Relaxed structures: Pb2ZrTiO6

In Pb2ZrTiO6, every Zr atom was replaced by Sn or Hf. Each began in the structure of Pb2ZrTiO6, and the atoms and the lattice relaxed within its symmetry.

Pb2ZrTiO6 (Pmm2), relaxed in PBE (VASP):
{"group": "Pmm2", "cell": {"a": 4.034, "b": 7.987, "c": 4.451}, "sites": [["O", "1a", 0, 0, 0.5206], ["O", "1b", 0, 0.5, 0.5078], ["O", "1c", 0.5, 0, 0.9823], ["O", "1d", 0.5, 0.5, 0.0207], ["O", "2h", 0.5, 0.2612, 0.515], ["Pb", "2g", 0, 0.2583, 0.8606], ["Ti", "1d", 0.5, 0.5, 0.4147], ["Zr", "1c", 0.5, 0, 0.4222]]}

Pb2SnTiO6 (Pmm2), relaxed in PBE (VASP):
{"group": "Pmm2", "cell": {"a": 3.875, "b": 7.748, "c": 4.958}, "sites": [["O", "1a", 0, 0, 0.5317], ["O", "1b", 0, 0.5, 0.5152], ["O", "1c", 0.5, 0, 0.9942], ["O", "1d", 0.5, 0.5, 0.0538], ["O", "2h", 0.5, 0.2546, 0.5217], ["Pb", "2g", 0, 0.2511, 0.8436], ["Sn", "1c", 0.5, 0, 0.3905], ["Ti", "1d", 0.5, 0.5, 0.4038]]}
